Relaxed structures: Mg2GeSiN4

A uniaxial stress strained Mg2GeSiN4 along [100]. Positive strain is tensile. Indices refer to the conventional cell of the ordered crystal (Pc). The atoms and the rest of the lattice relaxed, so that the only stress is the imposed one.

Mg2GeSiN4 (Pc), +0.75% uniaxial strain along [100], relaxed in LDA (VASP):
{"group": "Pc", "cell": {"a": 5.087, "b": 5.347, "c": 8.223, "beta": 128.07}, "sites": [["Ge", "2a", 0.8734, 0.3229, 0.8741], ["Mg", "2a", 0.1314, 0.162, 0.6237], ["Mg", "2a", 0.3839, 0.3307, 0.3773], ["N", "2a", 0.2629, 0.195, 0.1061], ["N", "2a", 0.5384, 0.3052, 0.9026], ["N", "2a", 0.7411, 0.1353, 0.6444], ["N", "2a", 0.943, 0.3433, 0.3466], ["Si", "2a", 0.624, 0.1781, 0.1252]]}

Mg2GeSiN4 (Pc), +1.5% uniaxial strain along [100], relaxed in LDA (VASP):
{"group": "Pc", "cell": {"a": 5.125, "b": 5.343, "c": 8.235, "beta": 128.34}, "sites": [["Ge", "2a", 0.8731, 0.3229, 0.8743], ["Mg", "2a", 0.1302, 0.1616, 0.6238], ["Mg", "2a", 0.3824, 0.331, 0.3771], ["N", "2a", 0.2643, 0.1948, 0.1061], ["N", "2a", 0.5396, 0.3054, 0.9025], ["N", "2a", 0.7414, 0.1352, 0.6443], ["N", "2a", 0.9434, 0.3435, 0.3467], ["Si", "2a", 0.6236, 0.1782, 0.1251]]}

Mg2GeSiN4 (Pc), +2.25% uniaxial strain along [100], relaxed in LDA (VASP):
{"group": "Pc", "cell": {"a": 5.163, "b": 5.339, "c": 8.247, "beta": 128.6}, "sites": [["Ge", "2a", 0.8728, 0.3228, 0.8744], ["Mg", "2a", 0.1291, 0.1613, 0.624], ["Mg", "2a", 0.3811, 0.3313, 0.377], ["N", "2a", 0.2657, 0.1947, 0.1061], ["N", "2a", 0.5407, 0.3055, 0.9025], ["N", "2a", 0.7416, 0.1351, 0.6442], ["N", "2a", 0.9438, 0.3436, 0.3469], ["Si", "2a", 0.6232, 0.1782, 0.125]]}

Mg2GeSiN4 (Pc), +2.25% uniaxial strain along [100], other dimensions held, relaxed in LDA (VASP):
{"group": "Pc", "cell": {"a": 5.163, "b": 5.352, "c": 8.282, "beta": 128.41}, "sites": [["Ge", "2a", 0.873, 0.3225, 0.8744], ["Mg", "2a", 0.1299, 0.1615, 0.624], ["Mg", "2a", 0.3819, 0.3311, 0.377], ["N", "2a", 0.2649, 0.1953, 0.1057], ["N", "2a", 0.541, 0.3048, 0.903], ["N", "2a", 0.7413, 0.1351, 0.6447], ["N", "2a", 0.9426, 0.3436, 0.3463], ["Si", "2a", 0.6234, 0.1784, 0.125]]}
